Crystal record: Pd2Ni3In2 (C2/m)

Pd2Ni3In2 was derived from Pd2Au3In2 (C2/m) by replacing Au by Ni.

We optimised the atoms and lattice with plane-wave PBEsol, keeping the symmetry. For comparison we relaxed it with the machine-learned potential MACE-MPA-0.

Computing times, on virtual CPUs of a shared AMD EPYC server
Method | k-points | One run
PBEsol | 9×9×5 | 56 s on 1 CPU
r2SCAN | 9×9×5 | 38 s on 1 CPU
MACE-MPA-0 | n/a | under 1 s on 1 CPU
One run is the wall time to compute the 7-atom cell from scratch, at fixed geometry with those k-points, plus any analysis of its bands, orbitals and charges, which differs between methods.

The properties listed below are for a state with no moment on Ni. The density of states is a broadened average over interpolated bands, and can be 20% or more from the value at the Fermi level itself.

Formation energy (eV/atom): PBEsol gives −0.180, MACE-MPA-0 gives −0.175
Volume per atom (Å³): PBEsol gives 14.14, MACE-MPA-0 gives 14.82
Bulk modulus (GPa): PBEsol gives 166, MACE-MPA-0 gives 130
Density of states at E_F (states/eV per atom): PBEsol gives 0.69
Shear modulus (GPa): PBEsol gives 42, MACE-MPA-0 gives 36
Debye temperature from elasticity (K): PBEsol gives 280, MACE-MPA-0 gives 262
Highest phonon at Γ (cm⁻¹): PBEsol gives 218, MACE-MPA-0 gives 188

It has no band gap in PBEsol, and the states at the Fermi level are mainly Ni d.

At 0 K, PBEsol finds no imaginary vibration at the zone centre.

data_Pd2Ni3In2
_symmetry_space_group_name_H-M 'C2/m'
_symmetry_Int_Tables_number 12
_cell_length_a 8.566
_cell_length_b 3.802
_cell_length_c 6.135
_cell_angle_alpha 90
_cell_angle_beta 97.79
_cell_angle_gamma 90
loop_
_atom_site_label
_atom_site_fract_x
_atom_site_fract_y
_atom_site_fract_z
Pd1 0.7085 0 0.1545
In1 0.4208 0 0.2786
Ni1 0 0 0
Ni2 0.139 0 0.4298